Relaxed structures: Ba2GaSbO6

In Ba2GaSbO6, every Ga atom was replaced by Al, Sc or Y. Each began in the structure of Ba2GaSbO6, and the atoms and the lattice relaxed within its symmetry.

Ba2GaSbO6 (Fm-3m), relaxed in HISS+SOC:
{"group": "Fm-3m", "cell": {"a": 7.996}, "sites": [["Ba", "8c", 0.25, 0.25, 0.25], ["Ga", "4a", 0, 0, 0], ["O", "24e", 0, 0, 0.2523], ["Sb", "4b", 0, 0, 0.5]]}

Ba2AlSbO6 (Fm-3m), relaxed in r2SCAN:
{"group": "Fm-3m", "cell": {"a": 7.972}, "sites": [["Al", "4a", 0, 0, 0], ["Ba", "8c", 0.25, 0.25, 0.25], ["O", "24e", 0, 0, 0.2477], ["Sb", "4b", 0, 0, 0.5]]}

Ba2AlSbO6 (Fm-3m), relaxed in HSE06:
{"group": "Fm-3m", "cell": {"a": 7.949}, "sites": [["Al", "4a", 0, 0, 0], ["Ba", "8c", 0.25, 0.25, 0.25], ["O", "24e", 0, 0, 0.2482], ["Sb", "4b", 0, 0, 0.5]]}

Ba2AlSbO6 (Fm-3m), relaxed in HISS+SOC:
{"group": "Fm-3m", "cell": {"a": 7.914}, "sites": [["Al", "4a", 0, 0, 0], ["Ba", "8c", 0.25, 0.25, 0.25], ["O", "24e", 0, 0, 0.2489], ["Sb", "4b", 0, 0, 0.5]]}

Ba2ScSbO6 (Fm-3m), relaxed in r2SCAN:
{"group": "Fm-3m", "cell": {"a": 8.221}, "sites": [["Ba", "8c", 0.25, 0.25, 0.25], ["O", "24e", 0, 0, 0.257], ["Sb", "4b", 0, 0, 0.5], ["Sc", "4a", 0, 0, 0]]}

Ba2ScSbO6 (Fm-3m), relaxed in PBEsol:
{"group": "Fm-3m", "cell": {"a": 8.185}, "sites": [["Ba", "8c", 0.25, 0.25, 0.25], ["O", "24e", 0, 0, 0.2557], ["Sb", "4b", 0, 0, 0.5], ["Sc", "4a", 0, 0, 0]]}

Ba2ScSbO6 (Fm-3m), relaxed in HISS+SOC:
{"group": "Fm-3m", "cell": {"a": 8.165}, "sites": [["Ba", "8c", 0.25, 0.25, 0.25], ["O", "24e", 0, 0, 0.2581], ["Sb", "4b", 0, 0, 0.5], ["Sc", "4a", 0, 0, 0]]}

Ba2YSbO6 (Fm-3m), relaxed in r2SCAN:
{"group": "Fm-3m", "cell": {"a": 8.434}, "sites": [["Ba", "8c", 0.25, 0.25, 0.25], ["O", "24e", 0, 0, 0.2639], ["Sb", "4b", 0, 0, 0.5], ["Y", "4a", 0, 0, 0]]}

Ba2YSbO6 (Fm-3m), relaxed in HISS+SOC:
{"group": "Fm-3m", "cell": {"a": 8.377}, "sites": [["Ba", "8c", 0.25, 0.25, 0.25], ["O", "24e", 0, 0, 0.2649], ["Sb", "4b", 0, 0, 0.5], ["Y", "4a", 0, 0, 0]]}

Ba2ScSbO6 (Fm-3m), held on the lattice of Ba2GaSbO6, relaxed in r2SCAN:
{"group": "Fm-3m", "cell": {"a": 8.06}, "sites": [["Ba", "8c", 0.25, 0.25, 0.25], ["O", "24e", 0, 0, 0.256], ["Sb", "4b", 0, 0, 0.5], ["Sc", "4a", 0, 0, 0]]}

Ba2ScSbO6 (Fm-3m), held on the lattice of Ba2GaSbO6, relaxed in PBEsol:
{"group": "Fm-3m", "cell": {"a": 8.038}, "sites": [["Ba", "8c", 0.25, 0.25, 0.25], ["O", "24e", 0, 0, 0.2549], ["Sb", "4b", 0, 0, 0.5], ["Sc", "4a", 0, 0, 0]]}

Ba2ScSbO6 (Fm-3m), held on the lattice of Ba2GaSbO6, relaxed in HSE06:
{"group": "Fm-3m", "cell": {"a": 8.042}, "sites": [["Ba", "8c", 0.25, 0.25, 0.25], ["O", "24e", 0, 0, 0.2562], ["Sb", "4b", 0, 0, 0.5], ["Sc", "4a", 0, 0, 0]]}

Ba2ScSbO6 (Fm-3m), held on the lattice of Ba2GaSbO6, relaxed in HISS+SOC:
{"group": "Fm-3m", "cell": {"a": 7.996}, "sites": [["Ba", "8c", 0.25, 0.25, 0.25], ["O", "24e", 0, 0, 0.2568], ["Sb", "4b", 0, 0, 0.5], ["Sc", "4a", 0, 0, 0]]}
